Crystal record: AgCu3 (P4/nmm)

The starting structure is a calculated one from the Open Quantum Materials Database.

Structure relaxed by r2SCAN in the program VASP. Relaxed separately: PBEsol (VASP) and the machine-learned potential PET-OMAD-S.

Computing times, on virtual CPUs of a shared Intel Xeon server
Method | k-points | One run
r2SCAN (VASP) | 13×13×3 | not given
r2SCAN (GPAW) | 13×13×3 | 2.3 min on 8 CPUs
PBEsol (VASP) | 13×13×3 | not given
PET-OMAD-S | n/a | under 1 s on 1 CPU
One run is the wall time to compute the 8-atom cell from scratch, at fixed geometry with those k-points, plus any analysis of its bands, orbitals and charges, which differs between methods.

The density of states is a broadened average over interpolated bands, and can be 20% or more from the value at the Fermi level itself.

The crystal is tetragonal (P4/nmm). Its primitive cell in fractional coordinates:
a, b, c = 2.757, 2.757, 13.649 Å; α, β, γ = 90°, 90°, 90°
Cu 0.5 0 0.0562
Cu 0 0.5 0.9438
Cu 0.5 0 0.2803
Cu 0 0.5 0.7197
Cu 0.5 0 0.8318
Cu 0 0.5 0.1682
Ag 0.5 0 0.581
Ag 0 0.5 0.419

At 0 K, PBEsol finds no imaginary vibration at the zone centre. In r2SCAN it is unstable against its elements.

Property | Method and value
Formation energy (eV/atom) | r2SCAN gives 0.054, PBEsol gives 0.048, PET-OMAD-S gives 0.046
Volume per atom (Å³) | r2SCAN gives 12.97, PBEsol gives 12.71, PET-OMAD-S gives 12.69
Bulk modulus (GPa) | PET-OMAD-S gives 141
Density of states at E_F (states/eV per atom) | r2SCAN gives 0.28, PBEsol gives 0.29
Highest phonon at Γ (cm⁻¹) | PBEsol gives 250, PET-OMAD-S gives 246

It has no band gap in r2SCAN, and the states at the Fermi level are mainly Cu d and Cu p.

A sample of this composition has been made, with a cell that fits Fm-3m (Klement, 1962).